Relaxed structures: Pt7Al

A uniaxial stress strained Pt7Al along [111]. Positive strain is tensile. The atoms and the rest of the lattice relaxed, so that the only stress is the imposed one.

Pt7Al (Fm-3m), relaxed in PBEsol:
{"group": "Fm-3m", "cell": {"a": 7.8}, "sites": [["Al", "4b", 0, 0, 0.5], ["Pt", "4a", 0, 0, 0], ["Pt", "24d", 0, 0.25, 0.25]]}

Pt7Al (Fm-3m), relaxed in r2SCAN+SOC:
{"group": "Fm-3m", "cell": {"a": 7.837}, "sites": [["Al", "4b", 0, 0, 0.5], ["Pt", "4a", 0, 0, 0], ["Pt", "24d", 0, 0.25, 0.25]]}

Pt7Al (Fm-3m), +1% uniaxial strain along [111], relaxed in r2SCAN:
{"group": "R-3m", "cell": {"a": 5.523, "c": 13.713}, "sites": [["Al", "3b", 0, 0, 0.5], ["Pt", "3a", 0, 0, 0], ["Pt", "9d", 0, 0.5, 0.5], ["Pt", "9e", 0, 0.5, 0]]}

Pt7Al (Fm-3m), +1% uniaxial strain along [111], relaxed in PBEsol:
{"group": "R-3m", "cell": {"a": 5.497, "c": 13.645}, "sites": [["Al", "3b", 0, 0, 0.5], ["Pt", "3a", 0, 0, 0], ["Pt", "9d", 0, 0.5, 0.5], ["Pt", "9e", 0, 0.5, 0]]}

Pt7Al (Fm-3m), +1% uniaxial strain along [111], relaxed in r2SCAN+SOC:
{"group": "R-3m", "cell": {"a": 5.523, "c": 13.71}, "sites": [["Al", "3b", 0, 0, 0.5], ["Pt", "3a", 0, 0, 0], ["Pt", "9d", 0, 0.5, 0.5], ["Pt", "9e", 0, 0.5, 0]]}

Pt7Al (Fm-3m), +2% uniaxial strain along [111], relaxed in r2SCAN:
{"group": "R-3m", "cell": {"a": 5.506, "c": 13.848}, "sites": [["Al", "3b", 0, 0, 0.5], ["Pt", "3a", 0, 0, 0], ["Pt", "9d", 0, 0.5, 0.5], ["Pt", "9e", 0, 0.5, 0]]}

Pt7Al (Fm-3m), +2% uniaxial strain along [111], relaxed in PBEsol:
{"group": "R-3m", "cell": {"a": 5.48, "c": 13.78}, "sites": [["Al", "3b", 0, 0, 0.5], ["Pt", "3a", 0, 0, 0], ["Pt", "9d", 0, 0.5, 0.5], ["Pt", "9e", 0, 0.5, 0]]}

Pt7Al (Fm-3m), +2% uniaxial strain along [111], relaxed in r2SCAN+SOC:
{"group": "R-3m", "cell": {"a": 5.506, "c": 13.846}, "sites": [["Al", "3b", 0, 0, 0.5], ["Pt", "3a", 0, 0, 0], ["Pt", "9d", 0, 0.5, 0.5], ["Pt", "9e", 0, 0.5, 0]]}

Pt7Al (Fm-3m), +3% uniaxial strain along [111], relaxed in r2SCAN:
{"group": "R-3m", "cell": {"a": 5.489, "c": 13.984}, "sites": [["Al", "3b", 0, 0, 0.5], ["Pt", "3a", 0, 0, 0], ["Pt", "9d", 0, 0.5, 0.5], ["Pt", "9e", 0, 0.5, 0]]}

Pt7Al (Fm-3m), +3% uniaxial strain along [111], relaxed in PBEsol:
{"group": "R-3m", "cell": {"a": 5.464, "c": 13.915}, "sites": [["Al", "3b", 0, 0, 0.5], ["Pt", "3a", 0, 0, 0], ["Pt", "9d", 0, 0.5, 0.5], ["Pt", "9e", 0, 0.5, 0]]}

Pt7Al (Fm-3m), +3% uniaxial strain along [111], relaxed in r2SCAN+SOC:
{"group": "R-3m", "cell": {"a": 5.49, "c": 13.981}, "sites": [["Al", "3b", 0, 0, 0.5], ["Pt", "3a", 0, 0, 0], ["Pt", "9d", 0, 0.5, 0.5], ["Pt", "9e", 0, 0.5, 0]]}

Pt7Al (Fm-3m), +3% uniaxial strain along [111], other dimensions held, relaxed in r2SCAN:
{"group": "R-3m", "cell": {"a": 5.543, "c": 13.984}, "sites": [["Al", "3b", 0, 0, 0.5], ["Pt", "3a", 0, 0, 0], ["Pt", "9d", 0, 0.5, 0.5], ["Pt", "9e", 0, 0.5, 0]]}

Pt7Al (Fm-3m), +3% uniaxial strain along [111], other dimensions held, relaxed in PBEsol:
{"group": "R-3m", "cell": {"a": 5.515, "c": 13.915}, "sites": [["Al", "3b", 0, 0, 0.5], ["Pt", "3a", 0, 0, 0], ["Pt", "9d", 0, 0.5, 0.5], ["Pt", "9e", 0, 0.5, 0]]}

Pt7Al (Fm-3m), +3% uniaxial strain along [111], other dimensions held, relaxed in r2SCAN+SOC:
{"group": "R-3m", "cell": {"a": 5.542, "c": 13.981}, "sites": [["Al", "3b", 0, 0, 0.5], ["Pt", "3a", 0, 0, 0], ["Pt", "9d", 0, 0.5, 0.5], ["Pt", "9e", 0, 0.5, 0]]}
